Relaxed structures: BiAlO3

In BiAlO3, one Bi atom in 8 was replaced by Sc or Ir. All runs used one cell of 40 atoms, in which the atoms and the lattice relaxed.

BiAlO3 (R3c), relaxed in TM (VASP):
{"group": "R3c", "cell": {"a": 5.362, "c": 13.212}, "sites": [["Al", "6a", 0, 0, 0.2209], ["Bi", "6a", 0, 0, 0.4907], ["O", "18b", 0.1309, 0.3427, 0.2949]]}

Sc substituting for Bi in BiAlO3 (R3c), 1 in 8, relaxed in HSE06 (our DFT code):
{"group": "R3", "cell": {"a": 10.663, "c": 13.275}, "sites": [["Al", "3a", 0, 0, 0.2214], ["Al", "3a", 0, 0, 0.7208], ["Al", "9b", 0.005, 0.503, 0.7213], ["Al", "9b", 0.1683, 0.8307, 0.5549], ["Bi", "3a", 0, 0, 0.4963], ["Bi", "9b", 0.001, 0.5002, 0.4954], ["Bi", "9b", 0.1617, 0.3339, 0.329], ["O", "9b", 0.0038, 0.7261, 0.461], ["O", "9b", 0.0048, 0.7964, 0.9607], ["O", "9b", 0.0053, 0.2787, 0.9593], ["O", "9b", 0.0056, 0.2317, 0.4582], ["O", "9b", 0.0525, 0.1573, 0.1253], ["O", "9b", 0.0609, 0.8981, 0.6251], ["O", "9b", 0.1721, 0.0636, 0.7914], ["O", "9b", 0.175, 0.1127, 0.2926], ["Sc", "3a", 0, 0, 0.0099]]}

Sc substituting for Bi in BiAlO3 (R3c), 1 in 8, relaxed in PBEsol (our DFT code):
{"group": "R3", "cell": {"a": 10.667, "c": 13.2}, "sites": [["Al", "3a", 0, 0, 0.2218], ["Al", "3a", 0, 0, 0.7204], ["Al", "9b", 0.0049, 0.5026, 0.7208], ["Al", "9b", 0.1682, 0.8305, 0.5546], ["Bi", "3a", 0, 0, 0.4911], ["Bi", "9b", 0.0017, 0.5002, 0.4907], ["Bi", "9b", 0.1631, 0.3344, 0.3241], ["O", "9b", 0.0027, 0.723, 0.4627], ["O", "9b", 0.0041, 0.7986, 0.9626], ["O", "9b", 0.0046, 0.2801, 0.961], ["O", "9b", 0.0051, 0.2287, 0.4602], ["O", "9b", 0.05, 0.1571, 0.1264], ["O", "9b", 0.0578, 0.8943, 0.6268], ["O", "9b", 0.1719, 0.0616, 0.7925], ["O", "9b", 0.1745, 0.1145, 0.2944], ["Sc", "3a", 0, 0, 0.0073]]}

Sc substituting for Bi in BiAlO3 (R3c), 1 in 8, relaxed in r2SCAN (our DFT code):
{"group": "R3", "cell": {"a": 10.679, "c": 13.266}, "sites": [["Al", "3a", 0, 0, 0.2212], ["Al", "3a", 0, 0, 0.7209], ["Al", "9b", 0.005, 0.5028, 0.7211], ["Al", "9b", 0.1684, 0.8307, 0.5549], ["Bi", "3a", 0, 0, 0.4945], ["Bi", "9b", 0.0012, 0.5003, 0.4935], ["Bi", "9b", 0.1622, 0.334, 0.3272], ["O", "9b", 0.0032, 0.7253, 0.4617], ["O", "9b", 0.0044, 0.7962, 0.9615], ["O", "9b", 0.005, 0.2788, 0.96], ["O", "9b", 0.0054, 0.2308, 0.4589], ["O", "9b", 0.0519, 0.1574, 0.1256], ["O", "9b", 0.0601, 0.897, 0.6259], ["O", "9b", 0.1718, 0.0631, 0.7921], ["O", "9b", 0.1746, 0.113, 0.2932], ["Sc", "3a", 0, 0, 0.0081]]}

Sc substituting for Bi in BiAlO3 (R3c), 1 in 8, relaxed in TM (VASP):
{"group": "R3", "cell": {"a": 10.671, "c": 13.14}, "sites": [["Al", "3a", 0, 0, 0.2212], ["Al", "3a", 0, 0, 0.7204], ["Al", "9b", 0.0043, 0.5025, 0.7204], ["Al", "9b", 0.1681, 0.8307, 0.5542], ["Bi", "3a", 0, 0, 0.4882], ["Bi", "9b", 0.0014, 0.5001, 0.4876], ["Bi", "9b", 0.1632, 0.3346, 0.3213], ["O", "9b", 0.0022, 0.7251, 0.4639], ["O", "9b", 0.0033, 0.7947, 0.9637], ["O", "9b", 0.0043, 0.2778, 0.962], ["O", "9b", 0.0046, 0.2302, 0.4614], ["O", "9b", 0.0524, 0.1581, 0.1273], ["O", "9b", 0.0601, 0.8961, 0.6282], ["O", "9b", 0.171, 0.0628, 0.7941], ["O", "9b", 0.1735, 0.1123, 0.2955], ["Sc", "3a", 0, 0, 0.0027]]}

Ir substituting for Bi in BiAlO3 (R3c), 1 in 8, relaxed in HSE06 (our DFT code):
{"group": "R3", "cell": {"a": 10.663, "c": 13.318}, "sites": [["Al", "3a", 0, 0, 0.2253], ["Al", "3a", 0, 0, 0.7209], ["Al", "9b", 0.0048, 0.5014, 0.7197], ["Al", "9b", 0.1675, 0.3383, 0.5552], ["Bi", "3a", 0, 0, 0.4965], ["Bi", "9b", 0.0095, 0.5079, 0.4952], ["Bi", "9b", 0.1624, 0.3354, 0.3282], ["Ir", "3a", 0, 0, 0.0243], ["O", "9b", 0.0019, 0.7991, 0.9619], ["O", "9b", 0.0073, 0.2316, 0.4562], ["O", "9b", 0.0081, 0.2852, 0.9572], ["O", "9b", 0.0432, 0.1566, 0.1245], ["O", "9b", 0.0577, 0.667, 0.1296], ["O", "9b", 0.0652, 0.9018, 0.6252], ["O", "9b", 0.1736, 0.0677, 0.79], ["O", "9b", 0.1755, 0.1163, 0.2919]]}

Ir substituting for Bi in BiAlO3 (R3c), 1 in 8, relaxed in PBEsol (our DFT code):
{"group": "R3", "cell": {"a": 10.67, "c": 13.256}, "sites": [["Al", "3a", 0, 0, 0.2257], ["Al", "3a", 0, 0, 0.7202], ["Al", "9b", 0.0046, 0.5009, 0.7192], ["Al", "9b", 0.1679, 0.3385, 0.5548], ["Bi", "3a", 0, 0, 0.4912], ["Bi", "9b", 0.0114, 0.5082, 0.491], ["Bi", "9b", 0.1642, 0.3363, 0.3236], ["Ir", "3a", 0, 0, 0.0245], ["O", "9b", 0.0012, 0.8021, 0.9638], ["O", "9b", 0.0071, 0.229, 0.4577], ["O", "9b", 0.0077, 0.2862, 0.9581], ["O", "9b", 0.0407, 0.1571, 0.1256], ["O", "9b", 0.0565, 0.6683, 0.1315], ["O", "9b", 0.0626, 0.8983, 0.6269], ["O", "9b", 0.1738, 0.0668, 0.7906], ["O", "9b", 0.175, 0.1179, 0.2937]]}

Ir substituting for Bi in BiAlO3 (R3c), 1 in 8, relaxed in r2SCAN (our DFT code):
{"group": "R3", "cell": {"a": 10.684, "c": 13.316}, "sites": [["Al", "3a", 0, 0, 0.2255], ["Al", "3a", 0, 0, 0.7208], ["Al", "9b", 0.0044, 0.5011, 0.7195], ["Al", "9b", 0.1674, 0.3381, 0.5551], ["Bi", "3a", 0, 0, 0.4946], ["Bi", "9b", 0.0099, 0.5079, 0.4936], ["Bi", "9b", 0.163, 0.3355, 0.3265], ["Ir", "3a", 0, 0, 0.0238], ["O", "9b", 0.0019, 0.798, 0.9622], ["O", "9b", 0.007, 0.2309, 0.4569], ["O", "9b", 0.0077, 0.2848, 0.9577], ["O", "9b", 0.0438, 0.1573, 0.1251], ["O", "9b", 0.0577, 0.6672, 0.13], ["O", "9b", 0.0642, 0.9006, 0.6259], ["O", "9b", 0.1735, 0.0672, 0.7904], ["O", "9b", 0.1749, 0.116, 0.2926]]}

Ir substituting for Bi in BiAlO3 (R3c), 1 in 8, relaxed in TM (VASP):
{"group": "R3", "cell": {"a": 10.679, "c": 13.207}, "sites": [["Al", "3a", 0, 0, 0.2259], ["Al", "3a", 0, 0, 0.7198], ["Al", "9b", 0.0039, 0.501, 0.7188], ["Al", "9b", 0.1681, 0.338, 0.5541], ["Bi", "3a", 0, 0, 0.488], ["Bi", "9b", 0.0114, 0.508, 0.4887], ["Bi", "9b", 0.1639, 0.3368, 0.3208], ["Ir", "3a", 0, 0, 0.0236], ["O", "9b", 0.0014, 0.7977, 0.9639], ["O", "9b", 0.0063, 0.2305, 0.4589], ["O", "9b", 0.0067, 0.2834, 0.9592], ["O", "9b", 0.045, 0.1587, 0.1274], ["O", "9b", 0.0583, 0.668, 0.1322], ["O", "9b", 0.0642, 0.8997, 0.6277], ["O", "9b", 0.1732, 0.0678, 0.7912], ["O", "9b", 0.1739, 0.1151, 0.2951]]}
